Relaxed structures: Ta2Si

In Ta2Si, every Si atom was replaced by Be, B or Co. Each began in the structure of Ta2Si, and the atoms and the lattice relaxed within its symmetry.

Ta2B (I4/mcm), relaxed in PBEsol (VASP):
{"group": "I4/mcm", "cell": {"a": 5.755, "c": 4.85}, "sites": [["B", "4a", 0, 0, 0.25], ["Ta", "8h", 0.1671, 0.3329, 0]]}

Ta2Be (I4/mcm), held on the lattice of Ta2Si, relaxed in PBEsol (VASP):
{"group": "I4/mcm", "cell": {"a": 6.14, "c": 5.041}, "sites": [["Be", "4a", 0, 0, 0.25], ["Ta", "8h", 0.1604, 0.3396, 0]]}
